Tetragonal ReNCl from first principles

This crystal was built from UNCl (P4/nmm) by replacing U by Re.

How was it computed?
We optimised the atoms and lattice with plane-wave PBEsol in VASP, keeping the symmetry. We then ran OFR2 (VASP) on the result. For comparison we relaxed it with r2SCAN (VASP).

Computing times, on virtual CPUs of a shared Intel Xeon server
Method | k-points | One run
PBEsol (VASP) | 11×11×6 | 3.7 min on 1 CPU
OFR2 (VASP) | 11×11×6 | 7.8 min on 1 CPU
r2SCAN (VASP) | 11×11×6 | 5.3 min on 2 CPUs
One run is the wall time to compute the 6-atom cell from scratch, at fixed geometry with those k-points, plus any analysis of its bands, orbitals and charges, which differs between methods.

The cell's proportions changed by 31% as it relaxed. A machine-learned potential finds that this structure, once disturbed, distorts and gains at least 379 meV per atom. OFR2 is an orbital-free form of r2SCAN, made for metals, which takes the density's Laplacian in place of the kinetic energy density. The density of states is a broadened average over interpolated bands, and can be 20% or more from the value at the Fermi level itself. The spins were started parallel, and another order may lie lower.

Where are the atoms?
The crystal is tetragonal, P4/nmm (No. 129, origin choice 1), with a = 3.380 Å, c = 8.073 Å. Its sites are N 2a (0, 0, 0); Cl 2c (0, 1/2, 0.315); Re 2c (1/2, 0, 0.134).

What is known of its stability?
In PBEsol it is unstable against its elements.

What does the calculation predict?
Property | Method and value
Formation energy (eV/atom) | PBEsol gives 0.264
Spin moment per atom (μB) | PBEsol gives 0.13, OFR2 gives 0.27, r2SCAN gives 0.33
Volume per atom (Å³) | PBEsol gives 15.37
Density of states at E_F (states/eV per atom) | PBEsol gives 0.81, OFR2 gives 0.55, r2SCAN gives 0.25

It has no band gap in PBEsol, and the states at the Fermi level are mainly Re d. The machine-learned potential MACE-MPA-0 has no result, as it relaxes the crystal to another structure.